K5CsS6 (Amm2)

K5CsS6 was built from Na5LiS6 (Amm2; itself made from NaS by substitution) by replacing Na by K, then replacing Li by Cs.

We optimised the atoms and lattice with plane-wave PBE in our DFT code, keeping the symmetry. We then ran the hybrid HSE06@PBE (GPAW) and r2SCAN (our DFT code) on the result. For comparison we relaxed it with the machine-learned potential PET-OMAD-S.

Computing times, on virtual CPUs of a shared Intel Xeon (Granite Rapids) server
Method | k-points | One run
PBE (our DFT code) | 5×4×4 | 2.8 min on 1 CPU
r2SCAN (our DFT code) | 5×4×4 | 96 s on 1 CPU
HSE06@PBE (GPAW) | 3×2×2 | not given
PET-OMAD-S | n/a | under 1 s on 1 CPU
One run is the wall time to compute the 12-atom cell from scratch, at fixed geometry with those k-points, plus any analysis of its bands, orbitals and charges, which differs between methods.

The HSE06@PBE k-mesh misses a band edge, which was reached by a step of 0.41 eV along the PBE bands. The formation energy's elemental references include the S8 molecule.

data_K5CsS6
_symmetry_space_group_name_H-M 'Amm2'
_symmetry_Int_Tables_number 38
_cell_length_a 6.077
_cell_length_b 15.145
_cell_length_c 8.638
_cell_angle_alpha 90
_cell_angle_beta 90
_cell_angle_gamma 90
loop_
_atom_site_label
_atom_site_fract_x
_atom_site_fract_y
_atom_site_fract_z
Cs1 0.5 0 0.3635
K1 0 0.1514 0.1557
K2 0 0 0.6874
K3 0.5 0.3206 0.322
S1 0.3237 0 0.9855
S2 0.1766 0.3268 0.0057

Cs has 6 S at 3.44 to 3.50 Å; K has 6 S at 3.14 to 3.37 Å.

Property | Method and value
Band gap (eV) | PBE gives 1.48, HSE06@PBE gives 2.55, r2SCAN gives 1.79
Formation energy (eV/atom) | PBE gives −0.948, PET-OMAD-S gives −0.966
Volume per atom (Å³) | PBE gives 33.12, PET-OMAD-S gives 30.97
Bulk modulus (GPa) | PET-OMAD-S gives 19
Harmonic-mean electron mass (m_e) | PBE gives 0.542, r2SCAN gives 0.537
Highest TO phonon at Γ (cm⁻¹) | PBE gives 456, PET-OMAD-S gives 474

In PBE the gap is indirect; the valence edge is mainly S p.

At 0 K, PBE finds no imaginary vibration at the zone centre.